Tetragonal CeFeRuP2 from first principles

This crystal was derived from CeFeCoP2 (I-4m2; itself made from CeCo2P2 by substitution) by replacing Co by Ru.

PBE: plane-wave DFT (VASP), gave the structure
PET-OMat-S: machine-learned potential, relaxed for itself
LDA: plane-wave DFT (GPAW), relaxed for itself

Computing times, on virtual CPUs of a shared server
Method | k-points | One run
PBE (VASP) | 10×10×10 | not given
LDA (GPAW) | 10×10×10 | 7.1 min on 6 CPUs
PET-OMat-S | n/a | under 1 s on 1 CPU
One run is the wall time to compute the 5-atom cell from scratch, at fixed geometry with those k-points, plus any analysis of its bands, orbitals and charges, which differs between methods.

The density of states is a broadened average over interpolated bands, and can be 20% or more from the value at the Fermi level itself. The orbitals' densities at the program's own Fermi level add up to more than the PBE density of states. Two such values in three are over 10% too low, and some by half. The properties listed below are for a state with no moment on Fe. The formation energy's elemental references include orthorhombic P.

Property | PBE | PET-OMat-S | LDA
Formation energy (eV/atom) | −0.981 | −0.984 | −1.059
Volume per atom (Å³) | 15.36 | 15.44 | 14.58
Bulk modulus (GPa) | n/a | 124 | n/a
Density of states at E_F (states/eV per atom) | 1.00 | n/a | 0.99

It has no band gap in PBE, and the states at the Fermi level are mainly Ce f. In GPAW, PBE gives a density of states at E_F of 1.17 states/eV per atom.

At 0 K, PET-OMat-S finds no imaginary vibration in a supercell of 40 atoms.

The crystal is tetragonal (I-4m2). Its primitive cell in fractional coordinates:
a, b, c = 3.966, 3.966, 5.631 Å; α, β, γ = 110.62°, 69.38°, 90°
P 0.6297 0.3703 0.7406
P 0.3703 0.6297 0.2594
Fe 0.25 0.25 0.5
Ru 0.75 0.75 0.5
Ce 0 0 0